Magnetic moments of Ba4Ni5P5 (Cmcm)

The starting structure is that of Sr4Pd5P5 (Cmcm), with Pd replaced by Ni, and Sr replaced by Ba.

VASP relaxed the atoms and the lattice in PBE, with PBE PAW potentials (P, Ni_pv, Ba_sv_GW), a 520 eV cutoff, Gaussian smearing of 0.1 eV and 7×3×7 k-points along the computed cell's own vectors. The spins are collinear and spin–orbit coupling is left out, so no moment has an orbital part. An atom's moment is the part within a sphere round it, so the atoms' moments needn't add up to the cell's.

Computing times, on virtual CPUs of a shared server
Method | k-points | Work | Runs | Total CPU time
PBE (VASP) | 7×3×7 | 1 cell of 28 atoms, relaxed | 8 | 32 h
A total includes any relaxation, mostly from another method's geometry, and further runs for band edges, spin states, other properties or references, whose cells and meshes can differ.

A machine-learned potential finds that the relaxed structure, once disturbed, distorts and gains about 46 meV per atom or more. The PBE formation energy is against the pure elements, each relaxed by the same method, and has no fitted corrections. In a test on known compounds, such values lay typically 0.05 eV per atom from measured enthalpies, and over 0.18 in one case of ten. It doesn't show whether the crystal is stable against other compounds.

The crystal is orthorhombic (Cmcm). Its 28-atom cell in JSON:
{"lattice_angstrom": [[3.9881, 0.0, 0.0], [0.0, 0.0, 9.1737], [1.994, -15.3874, 0.0]], "species": ["P", "P", "P", "P", "P", "P", "P", "P", "P", "P", "Ni", "Ni", "Ni", "Ni", "Ni", "Ni", "Ni", "Ni", "Ni", "Ni", "Ba", "Ba", "Ba", "Ba", "Ba", "Ba", "Ba", "Ba"], "fractional": [[0.2681, 0.25, 0.4638], [0.0408, 0.25, 0.9184], [0.0422, 0.75, 0.9157], [0.9592, 0.75, 0.0816], [0.9578, 0.25, 0.0843], [0.6534, 0.75, 0.6932], [0.3466, 0.25, 0.3068], [0.3443, 0.75, 0.3114], [0.7319, 0.75, 0.5362], [0.6557, 0.25, 0.6886], [0.7321, 0.25, 0.5359], [0.2679, 0.75, 0.4641], [0.0, 0.5, 0.0], [0.8816, 0.25, 0.2368], [0.1184, 0.75, 0.7632], [0.1181, 0.25, 0.7639], [0.8819, 0.75, 0.2361], [0.4996, 0.25, 0.0007], [0.5004, 0.75, 0.9993], [0.0, 0.0, 0.0], [0.8072, 0.5015, 0.3856], [0.1928, 0.4985, 0.6144], [0.1928, 0.0015, 0.6144], [0.8072, 0.9985, 0.3856], [0.5785, 0.0017, 0.8431], [0.4215, 0.5017, 0.1569], [0.4215, 0.9983, 0.1569], [0.5785, 0.4983, 0.8431]]}

Spin moments in μB, in the same order of atoms:
PBE: 0.00 0.00 0.00 0.00 0.00 0.00 0.00 0.00 0.00 0.00 0.00 0.00 0.00 0.00 0.00 0.00 0.00 0.00 0.00 0.00 0.00 0.00 0.00 0.00 0.00 0.00 0.00 0.00

Property | Method and value
Net spin moment of the 28-atom cell | PBE gives 0.00 μB
Formation energy | PBE gives −0.677 eV/atom
Volume | PBE gives 20.11 Å³ per atom

In PBE the state given has no atom with a moment of 0.1 μB or more, and no gap or one of under 0.1 eV. Its spins started with sizes of 1.5 μB on Ni. The crystal was first relaxed from a start with parallel spins, and two other patterns of signs were then tried at that geometry. Both ended with much the same moments as the first. An order that wasn't tried may lie lower. The relaxation kept the symmetry of the atoms and their starting spins. Any distortions of under 0.02 Å were then averaged out.